Computed properties of Co4PdAl5 (P4/mmm)

The starting structure is a calculated one from the Alexandria database (agm003648854).

The geometry is from PBEsol (420 eV cutoff) under symmetry constraints. Single-point runs followed with the hybrid HSE06. Values from the machine-learned potential MACE-MPA-0 and r2SCAN follow a separate relaxation.

Computing times, on virtual CPUs of a shared AMD EPYC server
Method | k-points | One run
PBEsol | 11×11×2 | 28 s on 1 CPU
r2SCAN | 11×11×2 | 24 s on 1 CPU
HISS | 10×10×2 | 40 s on 4 CPUs
HSE06 | 10×10×2 | 39 s on 4 CPUs
MACE-MPA-0 | n/a | under 1 s on 1 CPU
One run is the wall time to compute the 10-atom cell from scratch, at fixed geometry with those k-points, plus any analysis of its bands, orbitals and charges, which differs between methods.

The properties listed below are for a state with no moment on Co. HSE06 tends to make a metal's bands too wide and its moments too large, so a GGA is often nearer to measurement. The density of states is a broadened average over interpolated bands, and can be 20% or more from the value at the Fermi level itself.

Property | PBEsol | HSE06 | MACE-MPA-0 | r2SCAN
Formation energy (eV/atom) | −0.664 | n/a | −0.649 | −0.600
Volume per atom (Å³) | 11.83 | n/a | 12.13 | 11.86
Bulk modulus (GPa) | 188 | n/a | 183 | 191
Density of states at E_F (states/eV per atom) | 0.37 | 0.12 | n/a | 0.30
Shear modulus (GPa) | 107 | n/a | 92 | 117
Debye temperature from elasticity (K) | 582 | n/a | 542 | 607
Highest phonon at Γ (cm⁻¹) | 412 | n/a | 363 | 426

It has no band gap in PBEsol, and the states at the Fermi level are mainly Co d. It has none in HISS or HSE06 either. The force field EAM has no result, as it relaxes the parent to another structure.

At 0 K, PBEsol finds no imaginary vibration at the zone centre.

The crystal is tetragonal (P4/mmm). Its primitive cell in extended XYZ format, in Å:
10
Lattice="2.8078 0 0 0 2.8078 0 0 0 15.0026" pbc="T T T"
Al 1.404 1.404 7.501
Al 1.404 1.404 1.763
Al 1.404 1.404 13.239
Al 1.404 1.404 4.647
Al 1.404 1.404 10.356
Co 0 0 3.21
Co 0 0 11.792
Co 0 0 6.081
Co 0 0 8.922
Pd 0 0 0